Relaxed structures: Ti4MoCo3

Films of Ti4MoCo3 with (110) faces were cut to different thicknesses. Each has the bulk's composition, and bare surfaces. The in-plane lattice was held at the bulk's, and all atoms relaxed.

Ti4MoCo3 (P4/mmm), relaxed in r2SCAN+rVV10:
{"group": "P4/mmm", "cell": {"a": 3.027, "c": 11.776}, "sites": [["Co", "1d", 0.5, 0.5, 0.5], ["Co", "2h", 0.5, 0.5, 0.2637], ["Mo", "1c", 0.5, 0.5, 0], ["Ti", "2g", 0, 0, 0.1322], ["Ti", "2g", 0, 0, 0.3781]]}

The (110) surface of Ti4MoCo3 (P4/mmm), 4.3 Å film, relaxed in r2SCAN:
16
Lattice="11.8076 0 0 0 4.2929 0 0 0 15.1332" pbc="T T F"
Mo 0 0 6.514
Ti 1.556 2.146 6.534
Ti 4.463 2.146 6.504
Ti 7.344 2.146 6.504
Ti 10.251 2.146 6.534
Co 3.049 0 6.772
Co 5.904 0 6.782
Co 8.759 0 6.772
Co 3.049 2.146 8.361
Co 5.904 2.146 8.351
Co 8.759 2.146 8.361
Ti 1.556 0 8.599
Ti 4.463 0 8.629
Ti 7.344 0 8.629
Ti 10.251 0 8.599
Mo 0 2.146 8.619

The (110) surface of Ti4MoCo3 (P4/mmm), 4.3 Å film, relaxed in PBEsol:
16
Lattice="11.7064 0 0 0 4.2668 0 0 0 15.1332" pbc="T T F"
Mo 0 0 6.543
Ti 1.54 2.133 6.528
Ti 4.423 2.133 6.51
Ti 7.284 2.133 6.51
Ti 10.167 2.133 6.528
Co 3.02 0 6.774
Co 5.853 0 6.782
Co 8.686 0 6.774
Co 3.02 2.133 8.359
Co 5.853 2.133 8.351
Co 8.686 2.133 8.359
Ti 1.54 0 8.605
Ti 4.423 0 8.623
Ti 7.284 0 8.623
Ti 10.167 0 8.605
Mo 0 2.133 8.59

The (110) surface of Ti4MoCo3 (P4/mmm), 4.3 Å film, relaxed in r2SCAN+rVV10:
16
Lattice="11.7761 0 0 0 4.2811 0 0 0 15.1332" pbc="T T F"
Mo 0 0 6.517
Ti 1.554 2.141 6.528
Ti 4.451 2.141 6.498
Ti 7.325 2.141 6.498
Ti 10.222 2.141 6.528
Co 3.041 0 6.772
Co 5.888 0 6.783
Co 8.735 0 6.772
Co 3.041 2.141 8.361
Co 5.888 2.141 8.35
Co 8.735 2.141 8.361
Ti 1.554 0 8.605
Ti 4.451 0 8.635
Ti 7.325 0 8.635
Ti 10.222 0 8.605
Mo 0 2.141 8.616

The (110) surface of Ti4MoCo3 (P4/mmm), 6.4 Å film, relaxed in r2SCAN:
24
Lattice="11.8076 0 0 0 4.2929 0 0 0 17.2664" pbc="T T F"
Mo 0 0 6.353
Ti 1.546 2.146 6.496
Ti 4.446 2.146 6.509
Ti 7.361 2.146 6.509
Ti 10.262 2.146 6.496
Co 3.026 0 6.739
Co 8.782 0 6.739
Co 5.904 0 6.758
Ti 1.532 0 8.633
Ti 4.459 0 8.633
Ti 7.348 0 8.633
Ti 10.275 0 8.633
Mo 0 2.146 8.633
Co 3.09 2.146 8.633
Co 5.904 2.146 8.633
Co 8.718 2.146 8.633
Co 3.026 0 10.527
Co 5.904 0 10.508
Co 8.782 0 10.527
Ti 1.546 2.146 10.771
Ti 4.446 2.146 10.757
Ti 7.361 2.146 10.757
Ti 10.262 2.146 10.771
Mo 0 0 10.913

The (110) surface of Ti4MoCo3 (P4/mmm), 6.4 Å film, relaxed in PBEsol:
24
Lattice="11.7064 0 0 0 4.2668 0 0 0 17.2664" pbc="T T F"
Mo 0 0 6.397
Ti 1.525 2.133 6.505
Ti 4.405 2.133 6.53
Ti 7.301 2.133 6.53
Ti 10.182 2.133 6.505
Co 3.001 0 6.741
Co 8.706 0 6.741
Co 5.853 0 6.756
Ti 1.522 0 8.633
Ti 4.422 0 8.633
Ti 7.285 0 8.633
Ti 10.185 0 8.633
Mo 0 2.133 8.633
Co 3.066 2.133 8.633
Co 5.853 2.133 8.633
Co 8.64 2.133 8.633
Co 3.001 0 10.526
Co 5.853 0 10.51
Co 8.706 0 10.526
Ti 4.405 2.133 10.736
Ti 7.301 2.133 10.736
Ti 1.525 2.133 10.761
Ti 10.182 2.133 10.761
Mo 0 0 10.869

The (110) surface of Ti4MoCo3 (P4/mmm), 6.4 Å film, relaxed in r2SCAN+rVV10:
24
Lattice="11.7761 0 0 0 4.2811 0 0 0 17.2664" pbc="T T F"
Mo 0 0 6.354
Ti 1.543 2.141 6.496
Ti 4.435 2.141 6.506
Ti 7.341 2.141 6.506
Ti 10.233 2.141 6.496
Co 3.017 0 6.742
Co 8.759 0 6.742
Co 5.888 0 6.76
Ti 1.529 0 8.633
Ti 4.447 0 8.633
Ti 7.329 0 8.633
Ti 10.247 0 8.633
Mo 0 2.141 8.633
Co 3.08 2.141 8.633
Co 5.888 2.141 8.633
Co 8.696 2.141 8.633
Co 3.017 0 10.524
Co 5.888 0 10.506
Co 8.759 0 10.524
Ti 1.543 2.141 10.77
Ti 4.435 2.141 10.76
Ti 7.341 2.141 10.76
Ti 10.233 2.141 10.77
Mo 0 0 10.912

The (110) surface of Ti4MoCo3 (P4/mmm), 8.5 Å film, relaxed in r2SCAN:
32
Lattice="11.8076 0 0 0 4.2929 0 0 0 19.3997" pbc="T T F"
Mo 0 0 6.335
Ti 1.56 2.146 6.471
Ti 4.456 2.146 6.525
Ti 7.352 2.146 6.525
Ti 10.247 2.146 6.471
Co 3.058 0 6.758
Co 5.904 0 6.807
Co 8.749 0 6.758
Ti 1.526 0 8.586
Ti 4.445 0 8.649
Ti 7.362 0 8.649
Ti 10.281 0 8.586
Mo 0 2.146 8.574
Co 3.081 2.146 8.6
Co 5.904 2.146 8.628
Co 8.727 2.146 8.6
Mo 0 0 10.826
Co 3.081 0 10.8
Co 5.904 0 10.772
Co 8.727 0 10.8
Ti 1.526 2.146 10.814
Ti 4.445 2.146 10.751
Ti 7.362 2.146 10.751
Ti 10.281 2.146 10.814
Co 3.058 2.146 12.642
Co 5.904 2.146 12.592
Co 8.749 2.146 12.642
Ti 1.56 0 12.929
Ti 4.456 0 12.874
Ti 7.352 0 12.874
Ti 10.247 0 12.929
Mo 0 2.146 13.065

The (110) surface of Ti4MoCo3 (P4/mmm), 8.5 Å film, relaxed in PBEsol:
32
Lattice="11.7064 0 0 0 4.2668 0 0 0 19.3997" pbc="T T F"
Mo 0 0 6.398
Ti 1.544 2.133 6.489
Ti 4.417 2.133 6.549
Ti 7.289 2.133 6.549
Ti 10.162 2.133 6.489
Co 3.031 0 6.766
Co 5.853 0 6.812
Co 8.675 0 6.766
Ti 1.517 0 8.597
Ti 10.189 0 8.597
Mo 0 2.133 8.585
Co 3.051 2.133 8.597
Co 5.853 2.133 8.619
Co 8.655 2.133 8.597
Ti 4.407 0 8.659
Ti 7.299 0 8.659
Ti 4.407 2.133 10.741
Ti 7.299 2.133 10.741
Mo 0 0 10.815
Co 3.051 0 10.803
Co 5.853 0 10.781
Co 8.655 0 10.803
Ti 1.517 2.133 10.803
Ti 10.189 2.133 10.803
Co 3.031 2.133 12.634
Co 5.853 2.133 12.587
Co 8.675 2.133 12.634
Ti 1.544 0 12.91
Ti 4.417 0 12.85
Ti 7.289 0 12.85
Ti 10.162 0 12.91
Mo 0 2.133 13.002

The (110) surface of Ti4MoCo3 (P4/mmm), 8.5 Å film, relaxed in r2SCAN+rVV10:
32
Lattice="11.7761 0 0 0 4.2811 0 0 0 19.3997" pbc="T T F"
Mo 0 0 6.34
Ti 1.557 2.141 6.471
Ti 4.444 2.141 6.524
Ti 7.332 2.141 6.524
Ti 10.219 2.141 6.471
Co 3.048 0 6.763
Co 5.888 0 6.811
Co 8.728 0 6.763
Ti 1.524 0 8.591
Ti 10.252 0 8.591
Mo 0 2.141 8.575
Co 3.071 2.141 8.604
Co 5.888 2.141 8.631
Co 8.705 2.141 8.604
Ti 4.434 0 8.652
Ti 7.342 0 8.652
Ti 4.434 2.141 10.747
Ti 7.342 2.141 10.747
Mo 0 0 10.824
Co 3.071 0 10.796
Co 5.888 0 10.769
Co 8.705 0 10.796
Ti 1.524 2.141 10.808
Ti 10.252 2.141 10.808
Co 3.048 2.141 12.637
Co 5.888 2.141 12.589
Co 8.728 2.141 12.637
Ti 1.557 0 12.929
Ti 4.444 0 12.875
Ti 7.332 0 12.875
Ti 10.219 0 12.929
Mo 0 2.141 13.06

The (110) surface of Ti4MoCo3 (P4/mmm), 10.7 Å film, relaxed in r2SCAN:
40
Lattice="11.8076 0 0 0 4.2929 0 0 0 21.5329" pbc="T T F"
Mo 0 0 6.301
Ti 1.564 2.146 6.441
Ti 10.244 2.146 6.441
Ti 4.456 2.146 6.535
Ti 7.351 2.146 6.535
Co 3.07 0 6.754
Co 5.904 0 6.822
Co 8.737 0 6.754
Mo 0 2.146 8.533
Ti 1.525 0 8.565
Ti 10.283 0 8.565
Co 3.096 2.146 8.626
Co 8.712 2.146 8.626
Ti 4.446 0 8.658
Ti 7.362 0 8.658
Co 5.904 2.146 8.676
Mo 0 0 10.766
Co 3.061 0 10.766
Co 5.904 0 10.766
Co 8.747 0 10.766
Ti 1.52 2.146 10.766
Ti 4.435 2.146 10.766
Ti 7.373 2.146 10.766
Ti 10.288 2.146 10.766
Ti 4.446 0 12.875
Ti 7.362 0 12.875
Co 3.096 2.146 12.907
Co 5.904 2.146 12.857
Co 8.712 2.146 12.907
Ti 1.525 0 12.968
Ti 10.283 0 12.968
Mo 0 2.146 13
Co 5.904 0 14.711
Co 3.07 0 14.779
Co 8.737 0 14.779
Ti 4.456 2.146 14.998
Ti 7.351 2.146 14.998
Ti 1.564 2.146 15.092
Ti 10.244 2.146 15.092
Mo 0 0 15.232

The (110) surface of Ti4MoCo3 (P4/mmm), 10.7 Å film, relaxed in PBEsol:
40
Lattice="11.7064 0 0 0 4.2668 0 0 0 21.5329" pbc="T T F"
Mo 0 0 6.368
Ti 1.544 2.133 6.468
Ti 10.163 2.133 6.468
Ti 4.416 2.133 6.569
Ti 7.291 2.133 6.569
Co 3.039 0 6.767
Co 5.853 0 6.829
Co 8.667 0 6.767
Ti 1.516 0 8.587
Ti 10.191 0 8.587
Mo 0 2.133 8.554
Co 3.065 2.133 8.628
Co 8.642 2.133 8.628
Ti 4.408 0 8.674
Ti 7.298 0 8.674
Co 5.853 2.133 8.671
Mo 0 0 10.766
Co 3.028 0 10.766
Co 5.853 0 10.766
Co 8.678 0 10.766
Ti 1.514 2.133 10.766
Ti 4.399 2.133 10.766
Ti 7.307 2.133 10.766
Ti 10.193 2.133 10.766
Ti 1.516 0 12.946
Ti 4.408 0 12.859
Ti 7.298 0 12.859
Ti 10.191 0 12.946
Co 3.065 2.133 12.904
Co 5.853 2.133 12.862
Co 8.642 2.133 12.904
Mo 0 2.133 12.979
Co 5.853 0 14.704
Co 3.039 0 14.766
Co 8.667 0 14.766
Ti 4.416 2.133 14.964
Ti 7.291 2.133 14.964
Ti 1.544 2.133 15.065
Ti 10.163 2.133 15.065
Mo 0 0 15.165

The (110) surface of Ti4MoCo3 (P4/mmm), 10.7 Å film, relaxed in r2SCAN+rVV10:
40
Lattice="11.7761 0 0 0 4.2811 0 0 0 21.5329" pbc="T T F"
Mo 0 0 6.311
Ti 1.561 2.141 6.445
Ti 10.216 2.141 6.445
Ti 4.445 2.141 6.536
Ti 7.331 2.141 6.536
Co 3.06 0 6.761
Co 5.888 0 6.827
Co 8.716 0 6.761
Mo 0 2.141 8.538
Ti 1.523 0 8.573
Ti 10.254 0 8.573
Co 3.085 2.141 8.632
Co 8.691 2.141 8.632
Ti 4.435 0 8.663
Ti 7.342 0 8.663
Co 5.888 2.141 8.679
Mo 0 0 10.766
Co 3.052 0 10.766
Co 5.888 0 10.766
Co 8.724 0 10.766
Ti 1.518 2.141 10.766
Ti 4.424 2.141 10.766
Ti 7.352 2.141 10.766
Ti 10.258 2.141 10.766
Ti 4.435 0 12.869
Ti 7.342 0 12.869
Co 3.085 2.141 12.901
Co 5.888 2.141 12.854
Co 8.691 2.141 12.901
Ti 1.523 0 12.96
Ti 10.254 0 12.96
Mo 0 2.141 12.995
Co 5.888 0 14.705
Co 3.06 0 14.772
Co 8.716 0 14.772
Ti 4.445 2.141 14.997
Ti 7.331 2.141 14.997
Ti 1.561 2.141 15.088
Ti 10.216 2.141 15.088
Mo 0 0 15.222
